Monoclinic HfZrTa3NbC6 from first principles

This crystal was derived from Zr2Ta3NbC6 (Cm; itself made from TaC by substitution) by replacing 50% of the Zr by Hf in an ordered pattern.

The geometry is from r2SCAN (VASP, 520 eV cutoff) under symmetry constraints. Values from PBEsol (VASP) and the machine-learned potential SevenNet-0 follow a separate relaxation.

Computing times, on virtual CPUs of a shared Intel Xeon server
Method | k-points | One run
r2SCAN (VASP) | 10×5×10 | 2.6 min on 12 CPUs
PBEsol (VASP) | 10×5×10 | 3.3 min on 6 CPUs
r2SCAN (VASP, second run) | 10×5×10 | 6.1 min on 6 CPUs
SevenNet-0 | n/a | under 1 s on 1 CPU
One run is the wall time to compute the 12-atom cell from scratch, at fixed geometry with those k-points, plus any analysis of its bands, orbitals and charges, which differs between methods.

The formation energy's elemental references include diamond-cubic C. The density of states is a broadened average over interpolated bands, and can be 20% or more from the value at the Fermi level itself. The k-mesh alone can make changes of about 3% in the density of states, so its trend here is hardly resolved.

The crystal is monoclinic (Cm). Its primitive cell in extended XYZ format, in Å:
12
Lattice="0 3.2077 0 -1.4716 0 6.2484 6.9707 -1.6039 -0.0046" pbc="T T T"
C 3.295 1.604 5.749
C 2.168 0 0.51
C -0.331 1.604 1.544
C 4.019 1.604 2.57
C 1.434 0 3.636
C -1.062 1.604 4.726
Hf 4.4 0 1.041
Zr 3.677 0 4.16
Nb -0.734 0 3.124
Ta 0.004 0 0.004
Ta 1.827 1.604 2.101
Ta 1.093 1.604 5.182

At 0 K, SevenNet-0 finds no imaginary vibration in a supercell of 24 atoms.

Formation energy (eV/atom): r2SCAN gives −0.861, PBEsol gives −0.777, SevenNet-0 gives −0.749
Volume per atom (Å³): r2SCAN gives 11.64, PBEsol gives 11.42, SevenNet-0 gives 11.75
Bulk modulus (GPa): SevenNet-0 gives 297
Density of states within 0.4 eV of E_F (states/eV per atom): r2SCAN gives 0.29, PBEsol gives 0.30

It has no band gap in r2SCAN.